Relaxed structures: Y2NO

Films of Y2NO were cut with (10-10) or (11-20) faces. Each has the bulk's composition, and bare surfaces. Indices refer to the conventional cell of the ordered crystal (R-3m). On the cubic axes of the simpler crystal in which N and O aren't told apart, (10-10) is of the type {211} and (11-20) is of the type {110}. The in-plane lattice was held at the bulk's, and all atoms relaxed.

Y2NO (R-3m), relaxed in PBEsol:
{"group": "R-3m", "cell": {"a": 3.394, "c": 16.67}, "sites": [["N", "3b", 0, 0, 0.5], ["O", "3a", 0, 0, 0], ["Y", "6c", 0, 0, 0.2472]]}

The (10-10) surface of Y2NO (R-3m), 9.8 Å film, relaxed in r2SCAN:
40
Lattice="16.8143 0 0 0 3.4206 0 0 0 21.8182" pbc="T T F"
Y 1.561 1.71 6.474
Y 9.937 1.71 6.571
N 14.077 1.71 6.795
O 5.806 1.71 6.91
Y 15.29 0 7.122
Y 7.026 0 7.296
N 2.743 0 7.489
O 11.142 0 7.647
O 0.13 1.71 8.428
Y 4.192 1.71 8.354
N 8.518 1.71 8.423
Y 12.698 1.71 8.366
Y 1.456 0 9.392
O 5.638 0 9.467
Y 9.77 0 9.468
N 14.001 0 9.511
Y 15.354 1.71 10.335
N 2.838 1.71 10.406
Y 7.057 1.71 10.399
O 11.2 1.71 10.512
O 0.01 0 11.307
Y 4.152 0 11.419
N 8.372 0 11.412
Y 12.67 0 11.483
N 14.023 1.71 12.307
Y 1.439 1.71 12.35
O 5.571 1.71 12.351
Y 9.754 1.71 12.426
N 2.691 0 13.395
O 11.079 0 13.391
Y 7.018 0 13.464
Y 15.326 0 13.452
O 0.068 1.71 14.171
N 8.466 1.71 14.329
Y 4.184 1.71 14.522
Y 12.734 1.71 14.696
O 5.403 0 14.908
N 13.947 0 15.023
Y 1.273 0 15.247
Y 9.649 0 15.344

The (10-10) surface of Y2NO (R-3m), 9.8 Å film, relaxed in PBEsol:
40
Lattice="16.6698 0 0 0 3.3941 0 0 0 21.8182" pbc="T T F"
Y 1.509 1.697 6.554
Y 9.832 1.697 6.624
N 13.933 1.697 6.819
O 5.73 1.697 6.917
Y 15.132 0 7.202
Y 6.931 0 7.357
N 2.693 0 7.505
O 11.029 0 7.636
O 0.117 1.697 8.42
Y 4.139 1.697 8.384
N 8.434 1.697 8.421
Y 12.562 1.697 8.399
Y 1.442 0 9.434
O 5.596 0 9.449
Y 9.689 0 9.484
N 13.89 0 9.504
N 2.815 1.697 10.408
Y 6.995 1.697 10.406
Y 15.229 1.697 10.352
O 11.118 1.697 10.495
O 16.665 0 11.323
Y 4.118 0 11.412
N 8.298 0 11.41
Y 12.554 0 11.466
Y 1.425 1.697 12.334
N 13.893 1.697 12.314
O 5.517 1.697 12.369
Y 9.671 1.697 12.384
N 2.679 0 13.398
Y 6.974 0 13.434
O 10.997 0 13.398
Y 15.221 0 13.42
O 0.084 1.697 14.182
N 8.421 1.697 14.313
Y 4.182 1.697 14.462
Y 12.651 1.697 14.617
O 5.383 0 14.901
N 13.85 0 14.999
Y 1.281 0 15.194
Y 9.604 0 15.264

The (11-20) surface of Y2NO (R-3m), 10.2 Å film, relaxed in r2SCAN:
24
Lattice="5.9425 0.0015 0 -1.9703 5.5874 0 0 0 21.4853" pbc="T T F"
Y 1.119 1.373 6.317
Y 2.853 4.215 6.317
N 2.971 0.001 6.645
O -0.985 2.794 6.755
Y 3.944 1.392 8.095
N 1.986 2.794 8.122
Y 0.029 4.197 8.095
O 0 0 8.22
N 2.971 0.001 9.925
Y 1.044 1.408 9.873
O -0.985 2.794 9.922
Y 2.928 4.181 9.873
O 0 0 11.564
Y 3.913 1.387 11.612
N 1.986 2.794 11.561
Y 0.059 4.202 11.612
O -0.985 2.794 13.265
N 2.971 0.001 13.363
Y 1.014 1.404 13.39
Y 2.958 4.185 13.39
O 0 0 14.73
N 1.986 2.794 14.84
Y 3.838 1.422 15.168
Y 0.134 4.167 15.168

The (11-20) surface of Y2NO (R-3m), 10.2 Å film, relaxed in PBEsol:
24
Lattice="5.892 -0.0001 0 -1.9551 5.5441 0 0 0 21.4853" pbc="T T F"
Y 1.082 1.365 6.421
Y 2.855 4.179 6.421
N 2.946 0 6.655
O -0.978 2.772 6.756
Y 3.907 1.377 8.133
N 1.968 2.772 8.133
Y 0.03 4.166 8.133
O 0 0 8.187
N 2.946 0 9.915
Y 1.029 1.397 9.886
O -0.978 2.772 9.907
Y 2.908 4.147 9.886
O 0 0 11.578
Y 3.885 1.375 11.599
N 1.968 2.772 11.57
Y 0.052 4.169 11.599
O -0.978 2.772 13.299
N 2.946 0 13.352
Y 1.007 1.394 13.352
Y 2.93 4.15 13.352
O 0 0 14.729
N 1.968 2.772 14.83
Y 3.833 1.407 15.065
Y 0.104 4.137 15.065
